Relaxed structures: Al4GeSiO10

One point defect at a time was put into Al4GeSiO10: O vacancy (site 2 of 6); Al vacancy (site 1 of 2); H interstitial. The perfect cell has 48 atoms. Its lattice was held, and the atoms relaxed.

Al4GeSiO10 (Amm2), relaxed in PBEsol:
{"group": "Amm2", "cell": {"a": 9.274, "b": 3.576, "c": 9.283}, "sites": [["Al", "4c", 0.1917, 0, 0.1376], ["Al", "4c", 0.3205, 0, 0.8635], ["Ge", "2a", 0, 0, 0.8168], ["O", "2a", 0, 0, 0.2449], ["O", "2b", 0.5, 0, 0.7397], ["O", "4c", 0.1393, 0, 0.9503], ["O", "4c", 0.1756, 0, 0.6892], ["O", "4c", 0.3429, 0, 0.3125], ["O", "4c", 0.3712, 0, 0.0542], ["Si", "2b", 0.5, 0, 0.184]]}

A neutral O vacancy (site 2 of 6) in Al4GeSiO10 (Amm2), 48-atom cell, relaxed in r2SCAN:
47
Lattice="0 5.3299 -4.6283 0 -5.3299 -4.6283 -9.2668 0 0" pbc="T T T"
O -7.988 0 -8.783
O -1.293 0 -8.8
Al -6.308 0 -7.988
Al -2.975 0 -8.009
Ge -0.009 0 -7.555
O -6.095 -1.798 -7.511
O -3.19 -1.78 -7.534
O -6.095 1.798 -7.511
O -3.19 1.78 -7.534
O -9.258 -1.781 -6.906
O -4.641 0 -6.854
O -9.258 1.781 -6.906
O -7.637 0 -6.378
O -1.62 0 -6.38
Si -4.642 -1.765 -6.334
Si -4.642 1.765 -6.334
Al -7.472 -1.777 -5.896
Al -1.773 -1.78 -5.901
Al -7.472 1.777 -5.896
Al -1.773 1.78 -5.901
O -5.818 -1.753 -5.116
O -3.438 -1.771 -5.143
O -5.818 1.753 -5.116
O -3.438 1.771 -5.143
O -7.971 -1.756 -4.161
O -1.282 -1.789 -4.173
O -7.971 1.756 -4.161
O -1.282 1.789 -4.173
Al -2.963 -1.774 -3.38
Al -2.963 1.774 -3.38
Al -6.288 -1.682 -3.335
Al -6.288 1.682 -3.335
Ge 0.001 -1.775 -2.938
O -3.128 0 -2.898
Ge 0.001 1.775 -2.938
O -0.017 0 -2.273
O -4.641 -1.754 -2.222
O -4.641 1.754 -2.222
O -1.625 -1.783 -1.752
O -1.625 1.783 -1.752
O -7.634 -1.762 -1.741
Si -4.643 0 -1.706
O -7.634 1.762 -1.741
Al -1.789 0 -1.283
Al -7.523 0 -1.246
O -5.846 0 -0.519
O -3.452 0 -0.509

A neutral O vacancy (site 2 of 6) in Al4GeSiO10 (Amm2), 48-atom cell, relaxed in PBEsol:
47
Lattice="0 5.3633 -4.6417 0 -5.3633 -4.6417 -9.2739 0 0" pbc="T T T"
O -7.991 0 -8.811
O -1.297 0 -8.828
Al -6.31 0 -8.009
Al -2.978 0 -8.027
O -3.19 -1.79 -7.55
Ge -0.008 0 -7.576
O -3.19 1.79 -7.55
O -6.099 -1.809 -7.53
O -6.099 1.809 -7.53
O -9.265 -1.793 -6.914
O -4.643 0 -6.879
O -9.265 1.793 -6.914
Si -4.644 -1.776 -6.352
O -7.642 0 -6.401
O -1.624 0 -6.402
Si -4.644 1.776 -6.352
Al -7.479 -1.787 -5.92
Al -1.775 -1.791 -5.925
Al -7.479 1.787 -5.92
Al -1.775 1.791 -5.925
O -3.44 -1.782 -5.154
O -3.44 1.782 -5.154
O -5.823 -1.76 -5.129
O -5.823 1.76 -5.129
O -7.973 -1.764 -4.176
O -1.287 -1.8 -4.188
O -7.973 1.764 -4.176
O -1.287 1.8 -4.188
Al -2.967 -1.786 -3.384
Al -2.967 1.786 -3.384
Al -6.291 -1.694 -3.342
Al -6.291 1.694 -3.342
Ge 0.001 -1.786 -2.947
O -3.137 0 -2.902
Ge 0.001 1.786 -2.947
O -0.017 0 -2.268
O -4.643 -1.771 -2.231
O -4.643 1.771 -2.231
O -7.637 -1.773 -1.75
O -1.63 -1.793 -1.763
O -7.637 1.773 -1.75
O -1.63 1.793 -1.763
Si -4.645 0 -1.715
Al -7.532 0 -1.255
Al -1.79 0 -1.291
O -5.852 0 -0.521
O -3.455 0 -0.508

A neutral Al vacancy (site 1 of 2) in Al4GeSiO10 (Amm2), 48-atom cell, spin-polarized, relaxed in r2SCAN:
47
Lattice="0 5.3299 -4.6283 0 -5.3299 -4.6283 -9.2668 0 0" pbc="T T T"
O -8.203 0 -8.87
O -1.233 0 -8.799
Al -2.974 0 -7.988
O -3.159 -1.767 -7.54
O -3.159 1.767 -7.54
O -6.052 -1.775 -7.385
Ge -0.03 0 -7.414
O -6.052 1.775 -7.385
O -0.073 -1.807 -6.927
O -0.073 1.807 -6.927
O -4.495 0 -6.649
O -1.647 0 -6.368
Si -4.658 -1.772 -6.316
Si -4.658 1.772 -6.316
O -7.866 0 -6.247
Al -1.773 -1.807 -5.923
Al -7.412 -1.734 -5.921
Al -7.412 1.734 -5.921
Al -1.773 1.807 -5.923
O -5.79 -1.76 -5.053
O -3.427 -1.817 -5.148
O -5.79 1.76 -5.053
O -3.427 1.817 -5.148
O -7.96 -1.846 -4.18
O -1.282 -1.77 -4.192
O -7.96 1.846 -4.18
O -1.282 1.77 -4.192
Al -2.952 -1.794 -3.381
Al -2.952 1.794 -3.381
Al -6.306 -1.84 -3.335
Al -6.306 1.84 -3.335
Ge -9.256 -1.797 -2.973
Ge -9.256 1.797 -2.973
O -6.128 0 -2.904
O -3.168 0 -2.947
O -9.244 0 -2.312
O -4.583 -1.753 -2.231
O -4.583 1.753 -2.231
O -7.65 -1.794 -1.762
O -1.647 -1.745 -1.768
Si -4.528 0 -1.771
O -1.647 1.745 -1.768
O -7.65 1.794 -1.762
Al -7.572 0 -1.303
Al -1.749 0 -1.263
O -5.871 0 -0.763
O -3.438 0 -0.495

A neutral Al vacancy (site 1 of 2) in Al4GeSiO10 (Amm2), 48-atom cell, spin-polarized, relaxed in PBEsol (doubtful):
47
Lattice="0 5.3633 -4.6417 0 -5.3633 -4.6417 -9.2739 0 0" pbc="T T T"
O -8.154 0 -8.812
O -1.297 0 -8.813
Al -3.022 0 -8.019
O -3.162 -1.773 -7.553
O -3.162 1.773 -7.553
Ge -0.046 0 -7.478
O -6.079 -1.812 -7.41
O -6.079 1.812 -7.41
O -0.036 -1.821 -6.92
O -0.036 1.821 -6.92
O -4.501 0 -6.705
O -1.616 0 -6.366
Si -4.649 -1.752 -6.347
O -7.837 0 -6.275
Si -4.649 1.752 -6.347
Al -7.435 -1.768 -5.958
Al -7.435 1.768 -5.958
Al -1.77 -1.811 -5.934
Al -1.77 1.811 -5.934
O -3.428 -1.822 -5.155
O -3.428 1.822 -5.155
O -5.801 -1.776 -5.088
O -5.801 1.776 -5.088
O -7.967 -1.819 -4.198
O -1.284 -1.796 -4.195
O -7.967 1.819 -4.198
O -1.284 1.796 -4.195
Al -6.302 -1.829 -3.355
Al -2.956 -1.812 -3.383
Al -6.302 1.829 -3.355
Al -2.956 1.812 -3.383
Ge -9.266 -1.798 -2.966
O -6.036 0 -2.988
Ge -9.266 1.798 -2.966
O -3.146 0 -2.944
O -4.579 -1.778 -2.253
O -0.006 0 -2.281
O -4.579 1.778 -2.253
O -7.655 -1.774 -1.769
O -1.652 -1.767 -1.769
Si -4.548 0 -1.806
O -7.655 1.774 -1.769
O -1.652 1.767 -1.769
Al -1.774 0 -1.272
Al -7.615 0 -1.2
O -5.888 0 -0.814
O -3.472 0 -0.506

A neutral H interstitial in Al4GeSiO10 (Amm2), 48-atom cell, relaxed in r2SCAN:
49
Lattice="0 5.3299 -4.6283 0 -5.3299 -4.6283 -9.2668 0 0" pbc="T T T"
O -7.997 0.024 -8.807
O -1.314 0.006 -8.835
Al -6.322 0.027 -8.014
Al -2.989 0.008 -8.024
O -3.235 -1.764 -7.571
O -6.077 -1.74 -7.574
Ge -0.039 0.016 -7.594
O -6.051 1.796 -7.565
O -3.223 1.813 -7.615
O -0.038 -1.743 -6.872
O -4.639 0.032 -6.877
O -0.043 1.798 -6.876
Si -4.596 1.809 -6.478
Si -4.664 -1.748 -6.357
O -7.57 0.036 -6.384
O -1.797 0.033 -6.428
Al -7.527 -1.735 -5.878
Al -1.851 -1.75 -5.946
Al -7.606 1.802 -5.904
Al -1.839 1.81 -5.939
O -3.491 -1.753 -5.158
O -3.51 1.829 -5.187
O -5.85 -1.631 -5.136
O -5.84 1.533 -5.113
H -5.777 0.557 -5.03
O -7.996 -1.764 -4.159
O -1.332 -1.719 -4.229
O -7.988 1.839 -4.16
O -1.341 1.796 -4.221
Al -3 -1.722 -3.404
Al -3.021 1.801 -3.402
Al -6.336 -1.756 -3.332
Al -6.388 1.824 -3.211
Ge -0.069 -1.74 -2.978
O -3.301 0.037 -2.966
Ge -0.071 1.807 -2.96
O -6.124 0.031 -2.911
O -4.682 -1.762 -2.205
O -9.265 0.023 -2.243
O -4.697 1.813 -2.193
O -1.806 -1.738 -1.808
O -1.787 1.791 -1.796
O -7.463 -1.787 -1.711
Si -4.662 0.034 -1.709
O -7.524 1.821 -1.709
Al -7.496 0.007 -1.272
Al -1.819 0.025 -1.287
O -5.836 0.028 -0.506
O -3.469 0.022 -0.529

A neutral H interstitial in Al4GeSiO10 (Amm2), 48-atom cell, relaxed in PBEsol:
49
Lattice="0 5.3633 -4.6417 0 -5.3633 -4.6417 -9.2739 0 0" pbc="T T T"
O -1.32 0.006 -8.864
O -8.001 0.025 -8.834
Al -6.328 0.027 -8.033
Al -2.992 0.009 -8.046
O -6.083 -1.751 -7.589
O -3.237 -1.774 -7.587
Ge -0.041 0.018 -7.614
O -6.065 1.809 -7.576
O -3.222 1.824 -7.632
O -0.038 -1.754 -6.883
O -4.644 0.034 -6.904
O -0.045 1.816 -6.889
Si -4.601 1.818 -6.491
Si -4.665 -1.757 -6.377
O -7.58 0.037 -6.407
O -1.794 0.034 -6.448
Al -1.847 -1.76 -5.966
Al -1.837 1.822 -5.96
Al -7.536 -1.744 -5.905
Al -7.605 1.815 -5.934
O -3.492 -1.765 -5.17
O -3.51 1.844 -5.197
O -5.855 -1.624 -5.149
H -5.797 0.525 -5.058
O -5.843 1.522 -5.125
O -7.997 -1.777 -4.175
O -1.335 -1.728 -4.24
O -1.345 1.805 -4.233
O -7.985 1.856 -4.179
Al -3.002 -1.734 -3.407
Al -3.023 1.813 -3.405
Al -6.34 -1.764 -3.34
Al -6.387 1.834 -3.224
Ge -0.064 -1.751 -2.983
O -3.301 0.037 -2.967
Ge -0.065 1.819 -2.968
O -6.125 0.031 -2.913
O -4.686 -1.775 -2.215
O 0.001 0.021 -2.241
O -4.699 1.826 -2.203
O -1.803 -1.749 -1.815
O -1.784 1.803 -1.803
O -7.478 -1.794 -1.725
Si -4.667 0.034 -1.715
O -7.538 1.832 -1.719
Al -7.506 0.009 -1.281
Al -1.82 0.027 -1.3
O -5.844 0.029 -0.505
O -3.472 0.023 -0.529
